Relaxed structures: Mg2Rh3In

A uniaxial stress strained Mg2Rh3In along [100]. Positive strain is tensile. Indices refer to the conventional cell of the ordered crystal (Cmmm). On the cubic axes of the simpler crystal in which Mg and In aren't told apart, [100] is of the type <110>. The atoms and the rest of the lattice relaxed, so that the only stress is the imposed one.

Mg2Rh3In (Cmmm), relaxed in optB88-vdW (VASP):
{"group": "Cmmm", "cell": {"a": 4.444, "b": 13.326, "c": 3.169}, "sites": [["In", "2a", 0, 0, 0], ["Mg", "4i", 0, 0.3322, 0], ["Rh", "2c", 0, 0.5, 0.5], ["Rh", "4j", 0, 0.1688, 0.5]]}

Mg2Rh3In (Cmmm), relaxed in MS0 (VASP):
{"group": "Cmmm", "cell": {"a": 4.406, "b": 13.22, "c": 3.13}, "sites": [["In", "2a", 0, 0, 0], ["Mg", "4i", 0, 0.3323, 0], ["Rh", "2c", 0, 0.5, 0.5], ["Rh", "4j", 0, 0.1681, 0.5]]}

Mg2Rh3In (Cmmm), relaxed in HSE12s (our DFT code):
{"group": "Cmmm", "cell": {"a": 4.393, "b": 13.193, "c": 3.132}, "sites": [["In", "2a", 0, 0, 0], ["Mg", "4i", 0, 0.332, 0], ["Rh", "2c", 0, 0.5, 0.5], ["Rh", "4j", 0, 0.168, 0.5]]}

Mg2Rh3In (Cmmm), relaxed in HSE06 (our DFT code):
{"group": "Cmmm", "cell": {"a": 4.405, "b": 13.223, "c": 3.142}, "sites": [["In", "2a", 0, 0, 0], ["Mg", "4i", 0, 0.332, 0], ["Rh", "2c", 0, 0.5, 0.5], ["Rh", "4j", 0, 0.1679, 0.5]]}

Mg2Rh3In (Cmmm), relaxed in LDA (SIESTA):
{"group": "Cmmm", "cell": {"a": 4.376, "b": 13.119, "c": 3.116}, "sites": [["In", "2a", 0, 0, 0], ["Mg", "4i", 0, 0.3326, 0], ["Rh", "2c", 0, 0.5, 0.5], ["Rh", "4j", 0, 0.1687, 0.5]]}

Mg2Rh3In (Cmmm), -0.75% uniaxial strain along [100], relaxed in r2SCAN (our DFT code):
{"group": "Cmmm", "cell": {"a": 4.384, "b": 13.261, "c": 3.155}, "sites": [["In", "2a", 0, 0, 0], ["Mg", "4i", 0, 0.332, 0], ["Rh", "2c", 0, 0.5, 0.5], ["Rh", "4j", 0, 0.1681, 0.5]]}

Mg2Rh3In (Cmmm), -0.75% uniaxial strain along [100], relaxed in PBEsol (our DFT code):
{"group": "Cmmm", "cell": {"a": 4.367, "b": 13.206, "c": 3.147}, "sites": [["In", "2a", 0, 0, 0], ["Mg", "4i", 0, 0.3321, 0], ["Rh", "2c", 0, 0.5, 0.5], ["Rh", "4j", 0, 0.1678, 0.5]]}

Mg2Rh3In (Cmmm), -0.75% uniaxial strain along [100], relaxed in HSE06 (our DFT code):
{"group": "Cmmm", "cell": {"a": 4.372, "b": 13.239, "c": 3.152}, "sites": [["In", "2a", 0, 0, 0], ["Mg", "4i", 0, 0.3319, 0], ["Rh", "2c", 0, 0.5, 0.5], ["Rh", "4j", 0, 0.1678, 0.5]]}

Mg2Rh3In (Cmmm), -1.5% uniaxial strain along [100], relaxed in r2SCAN (our DFT code):
{"group": "Cmmm", "cell": {"a": 4.351, "b": 13.274, "c": 3.166}, "sites": [["In", "2a", 0, 0, 0], ["Mg", "4i", 0, 0.3319, 0], ["Rh", "2c", 0, 0.5, 0.5], ["Rh", "4j", 0, 0.168, 0.5]]}

Mg2Rh3In (Cmmm), -1.5% uniaxial strain along [100], relaxed in PBEsol (our DFT code):
{"group": "Cmmm", "cell": {"a": 4.334, "b": 13.213, "c": 3.16}, "sites": [["In", "2a", 0, 0, 0], ["Mg", "4i", 0, 0.332, 0], ["Rh", "2c", 0, 0.5, 0.5], ["Rh", "4j", 0, 0.1677, 0.5]]}

Mg2Rh3In (Cmmm), -1.5% uniaxial strain along [100], relaxed in HSE06 (our DFT code):
{"group": "Cmmm", "cell": {"a": 4.339, "b": 13.254, "c": 3.163}, "sites": [["In", "2a", 0, 0, 0], ["Mg", "4i", 0, 0.3318, 0], ["Rh", "2c", 0, 0.5, 0.5], ["Rh", "4j", 0, 0.1678, 0.5]]}

Mg2Rh3In (Cmmm), -2.25% uniaxial strain along [100], relaxed in r2SCAN (our DFT code):
{"group": "Cmmm", "cell": {"a": 4.317, "b": 13.286, "c": 3.178}, "sites": [["In", "2a", 0, 0, 0], ["Mg", "4i", 0, 0.3318, 0], ["Rh", "2c", 0, 0.5, 0.5], ["Rh", "4j", 0, 0.1679, 0.5]]}

Mg2Rh3In (Cmmm), -2.25% uniaxial strain along [100], relaxed in PBEsol (our DFT code):
{"group": "Cmmm", "cell": {"a": 4.301, "b": 13.22, "c": 3.173}, "sites": [["In", "2a", 0, 0, 0], ["Mg", "4i", 0, 0.3319, 0], ["Rh", "2c", 0, 0.5, 0.5], ["Rh", "4j", 0, 0.1677, 0.5]]}

Mg2Rh3In (Cmmm), -2.25% uniaxial strain along [100], relaxed in optB88-vdW (VASP):
{"group": "Cmmm", "cell": {"a": 4.345, "b": 13.359, "c": 3.205}, "sites": [["In", "2a", 0, 0, 0], ["Mg", "4i", 0, 0.3319, 0], ["Rh", "2c", 0, 0.5, 0.5], ["Rh", "4j", 0, 0.1687, 0.5]]}

Mg2Rh3In (Cmmm), -2.25% uniaxial strain along [100], relaxed in MS0 (VASP):
{"group": "Cmmm", "cell": {"a": 4.306, "b": 13.243, "c": 3.166}, "sites": [["In", "2a", 0, 0, 0], ["Mg", "4i", 0, 0.3321, 0], ["Rh", "2c", 0, 0.5, 0.5], ["Rh", "4j", 0, 0.1681, 0.5]]}

Mg2Rh3In (Cmmm), -2.25% uniaxial strain along [100], relaxed in HSE12s (our DFT code):
{"group": "Cmmm", "cell": {"a": 4.294, "b": 13.244, "c": 3.162}, "sites": [["In", "2a", 0, 0, 0], ["Mg", "4i", 0, 0.3317, 0], ["Rh", "2c", 0, 0.5, 0.5], ["Rh", "4j", 0, 0.1678, 0.5]]}

Mg2Rh3In (Cmmm), -2.25% uniaxial strain along [100], relaxed in HSE06 (our DFT code):
{"group": "Cmmm", "cell": {"a": 4.306, "b": 13.269, "c": 3.175}, "sites": [["In", "2a", 0, 0, 0], ["Mg", "4i", 0, 0.3317, 0], ["Rh", "2c", 0, 0.5, 0.5], ["Rh", "4j", 0, 0.1677, 0.5]]}

Mg2Rh3In (Cmmm), -2.25% uniaxial strain along [100], relaxed in LDA (SIESTA):
{"group": "Cmmm", "cell": {"a": 4.278, "b": 13.134, "c": 3.155}, "sites": [["In", "2a", 0, 0, 0], ["Mg", "4i", 0, 0.3324, 0], ["Rh", "2c", 0, 0.5, 0.5], ["Rh", "4j", 0, 0.1686, 0.5]]}

Mg2Rh3In (Cmmm), -2.25% uniaxial strain along [100], other dimensions held, relaxed in r2SCAN (our DFT code):
{"group": "Cmmm", "cell": {"a": 4.317, "b": 13.249, "c": 3.145}, "sites": [["In", "2a", 0, 0, 0], ["Mg", "4i", 0, 0.332, 0], ["Rh", "2c", 0, 0.5, 0.5], ["Rh", "4j", 0, 0.1682, 0.5]]}

Mg2Rh3In (Cmmm), -2.25% uniaxial strain along [100], other dimensions held, relaxed in PBEsol (our DFT code):
{"group": "Cmmm", "cell": {"a": 4.301, "b": 13.198, "c": 3.136}, "sites": [["In", "2a", 0, 0, 0], ["Mg", "4i", 0, 0.332, 0], ["Rh", "2c", 0, 0.5, 0.5], ["Rh", "4j", 0, 0.168, 0.5]]}

Mg2Rh3In (Cmmm), -2.25% uniaxial strain along [100], other dimensions held, relaxed in HSE06 (our DFT code):
{"group": "Cmmm", "cell": {"a": 4.306, "b": 13.223, "c": 3.142}, "sites": [["In", "2a", 0, 0, 0], ["Mg", "4i", 0, 0.3318, 0], ["Rh", "2c", 0, 0.5, 0.5], ["Rh", "4j", 0, 0.168, 0.5]]}
